Relaxed structures: Sb

In pure Sb, every Sb atom was replaced by In or Sn. Each began in the structure of Sb, and the atoms and the lattice relaxed within its symmetry.

Sb (R-3m), relaxed in PBE (CP2K):
{"group": "R-3m", "cell": {"a": 4.391, "c": 11.653}, "sites": [["Sb", "6c", 0, 0, 0.2324]]}

In (R-3m), relaxed in PBEsol (GPAW):
{"group": "R-3m", "cell": {"a": 3.515, "c": 7.196}, "sites": [["In", "3b", 0, 0, 0.5]]}

In (R-3m), relaxed in PBE (CP2K):
{"group": "R-3m", "cell": {"a": 3.611, "c": 7.467}, "sites": [["In", "3b", 0, 0, 0.5]]}

Sn (Pm-3m), unstable to distortion according to a learned potential, relaxed in PBE (CP2K):
{"group": "Pm-3m", "cell": {"a": 3.109}, "sites": [["Sn", "1b", 0.5, 0.5, 0.5]]}
